Relaxed structures: Cu2HgSnSe4

Biaxial strain was applied to Cu2HgSnSe4 in the (001) plane. Positive strain is tensile. The atoms and the rest of the lattice relaxed, so that the only stress is the imposed one.

Cu2HgSnSe4 (I-42m), relaxed in r2SCAN (VASP):
{"group": "I-42m", "cell": {"a": 5.868, "c": 11.485}, "sites": [["Cu", "4d", 0, 0.5, 0.25], ["Hg", "2a", 0, 0, 0], ["Se", "8i", 0.2422, 0.2422, 0.6418], ["Sn", "2b", 0, 0, 0.5]]}

Cu2HgSnSe4 (I-42m), -1.2% biaxial strain in the (001) plane, relaxed in r2SCAN (VASP):
{"group": "I-42m", "cell": {"a": 5.798, "c": 11.669}, "sites": [["Cu", "4d", 0, 0.5, 0.25], ["Hg", "2a", 0, 0, 0], ["Se", "8i", 0.2426, 0.2426, 0.6414], ["Sn", "2b", 0, 0, 0.5]]}

Cu2HgSnSe4 (I-42m), -1.2% biaxial strain in the (001) plane, relaxed in PBEsol (GPAW):
{"group": "I-42m", "cell": {"a": 5.759, "c": 11.617}, "sites": [["Cu", "4d", 0, 0.5, 0.25], ["Hg", "2a", 0, 0, 0], ["Se", "8i", 0.2444, 0.2444, 0.6425], ["Sn", "2b", 0, 0, 0.5]]}

Cu2HgSnSe4 (I-42m), +1.2% biaxial strain in the (001) plane, relaxed in r2SCAN (VASP):
{"group": "I-42m", "cell": {"a": 5.938, "c": 11.298}, "sites": [["Cu", "4d", 0, 0.5, 0.25], ["Hg", "2a", 0, 0, 0], ["Se", "8i", 0.2419, 0.2419, 0.6423], ["Sn", "2b", 0, 0, 0.5]]}

Cu2HgSnSe4 (I-42m), +1.2% biaxial strain in the (001) plane, relaxed in PBEsol (GPAW):
{"group": "I-42m", "cell": {"a": 5.899, "c": 11.235}, "sites": [["Cu", "4d", 0, 0.5, 0.25], ["Hg", "2a", 0, 0, 0], ["Se", "8i", 0.2439, 0.2439, 0.6436], ["Sn", "2b", 0, 0, 0.5]]}

Cu2HgSnSe4 (I-42m), +2.4% biaxial strain in the (001) plane, relaxed in r2SCAN (VASP):
{"group": "I-42m", "cell": {"a": 6.009, "c": 11.106}, "sites": [["Cu", "4d", 0, 0.5, 0.25], ["Hg", "2a", 0, 0, 0], ["Se", "8i", 0.2416, 0.2416, 0.6428], ["Sn", "2b", 0, 0, 0.5]]}

Cu2HgSnSe4 (I-42m), +2.4% biaxial strain in the (001) plane, relaxed in PBEsol (GPAW):
{"group": "I-42m", "cell": {"a": 5.969, "c": 11.038}, "sites": [["Cu", "4d", 0, 0.5, 0.25], ["Hg", "2a", 0, 0, 0], ["Se", "8i", 0.2436, 0.2436, 0.6442], ["Sn", "2b", 0, 0, 0.5]]}

Cu2HgSnSe4 (I-42m), +2.4% biaxial strain in the (001) plane, other dimensions held, relaxed in r2SCAN (VASP):
{"group": "I-42m", "cell": {"a": 6.009, "c": 11.485}, "sites": [["Cu", "4d", 0, 0.5, 0.25], ["Hg", "2a", 0, 0, 0], ["Se", "8i", 0.2412, 0.2412, 0.6416], ["Sn", "2b", 0, 0, 0.5]]}

Cu2HgSnSe4 (I-42m), +2.4% biaxial strain in the (001) plane, other dimensions held, relaxed in PBEsol (GPAW):
{"group": "I-42m", "cell": {"a": 5.969, "c": 11.427}, "sites": [["Cu", "4d", 0, 0.5, 0.25], ["Hg", "2a", 0, 0, 0], ["Se", "8i", 0.2433, 0.2433, 0.6431], ["Sn", "2b", 0, 0, 0.5]]}
